Trigonal In2B2AlP5 from first principles

This crystal was built from In2Ga2AlP5 (R3m; itself made from GaP by substitution) by replacing Ga by B.

Method
We optimised the atoms and lattice with plane-wave PBEsol in VASP, keeping the symmetry. For comparison we relaxed it with the machine-learned potential PET-OMat-S.

Computing times, on virtual CPUs of a shared server
Method | k-points | One run
PBEsol (VASP) | 9×9×2 | 5.1 min on 1 CPU
PET-OMat-S | n/a | under 1 s on 1 CPU
One run is the wall time to compute the 10-atom cell from scratch, at fixed geometry with those k-points, plus any analysis of its bands, orbitals and charges, which differs between methods.

The formation energy's elemental references include orthorhombic P.

Structure
data_In2B2AlP5
_symmetry_space_group_name_H-M 'R3m'
_symmetry_Int_Tables_number 160
_cell_length_a 3.701
_cell_length_b 3.701
_cell_length_c 46.927
_cell_angle_alpha 90
_cell_angle_beta 90
_cell_angle_gamma 120
loop_
_atom_site_label
_atom_site_fract_x
_atom_site_fract_y
_atom_site_fract_z
Al1 0 0 0.6046
P1 0 0 0.0423
P2 0 0 0.4541
P3 0 0 0.8412
P4 0 0 0.2523
P5 0 0 0.655
B1 0 0 0.001
B2 0 0 0.7999
In1 0 0 0.4004
In2 0 0 0.1992

Al has 4 P at 2.31 to 2.36 Å; In has 4 P at 2.43 to 2.52 Å; B has 4 P at 1.94 to 2.22 Å.

Properties
Method | Band gap (eV) | Formation energy (eV/atom) | Volume per atom (Å³)
PBEsol | 0.11 | 0.022 | 18.56
PET-OMat-S | n/a | 0.005 | 19.01

The PBEsol gap is so narrow that the bands may be crossed or inverted.

Stability
At 0 K, PET-OMat-S finds a vibration that is very soft or unstable. In PBEsol it is unstable against its elements.